Relaxed structures: WTaTe4

In WTaTe4, one W atom in 4 was replaced by Fe, Nb or Sb. All runs used one cell of 24 atoms, in which the atoms and the lattice relaxed.

Fe substituting for W in WTaTe4 (P-6m2), 1 in 4, spin-polarized, relaxed in rev-vdW-DF2 (VASP):
{"group": "P-6m2", "cell": {"a": 7.229, "c": 13.768}, "sites": [["Fe", "1a", 0, 0, 0], ["Ta", "1f", "2/3", "1/3", 0.5], ["Ta", "3k", 0.1759, 0.3517, 0.5], ["Te", "2g", 0, 0, 0.3729], ["Te", "2i", "2/3", "1/3", 0.1338], ["Te", "6n", 0.1616, 0.3232, 0.1244], ["Te", "6n", 0.5007, 0.0014, 0.3628], ["W", "3j", 0.5052, 0.0104, 0]]}

Fe substituting for W in WTaTe4 (P-6m2), 1 in 4, spin-polarized, relaxed in r2SCAN+rVV10 (VASP):
{"group": "P-6m2", "cell": {"a": 7.267, "c": 13.991}, "sites": [["Fe", "1a", 0, 0, 0], ["Ta", "1f", "2/3", "1/3", 0.5], ["Ta", "3k", 0.1769, 0.3538, 0.5], ["Te", "2g", 0, 0, 0.3767], ["Te", "2i", "2/3", "1/3", 0.128], ["Te", "6n", 0.1647, 0.3294, 0.1224], ["Te", "6n", 0.5011, 0.0022, 0.3665], ["W", "3j", 0.5035, 0.007, 0]]}

Nb substituting for W in WTaTe4 (P-6m2), 1 in 4, relaxed in rev-vdW-DF2 (VASP):
{"group": "P-6m2", "cell": {"a": 7.246, "c": 13.833}, "sites": [["Nb", "1a", 0, 0, 0], ["Ta", "1f", "2/3", "1/3", 0.5], ["Ta", "3k", 0.1608, 0.3216, 0.5], ["Te", "2g", 0, 0, 0.3615], ["Te", "2i", "2/3", "1/3", 0.1266], ["Te", "6n", 0.0011, 0.5005, 0.3675], ["Te", "6n", 0.1685, 0.337, 0.1313], ["W", "3j", 0.0064, 0.5032, 0]]}

Sb substituting for W in WTaTe4 (P-6m2), 1 in 4, relaxed in rev-vdW-DF2 (VASP):
{"group": "P-6m2", "cell": {"a": 7.392, "c": 13.707}, "sites": [["Sb", "1a", 0, 0, 0], ["Ta", "1f", "2/3", "1/3", 0.5], ["Ta", "3k", 0.1582, 0.3163, 0.5], ["Te", "2g", 0, 0, 0.3607], ["Te", "2i", "2/3", "1/3", 0.124], ["Te", "6n", 0.0012, 0.5006, 0.3695], ["Te", "6n", 0.1795, 0.3589, 0.1365], ["W", "3j", 0.0132, 0.5066, 0]]}
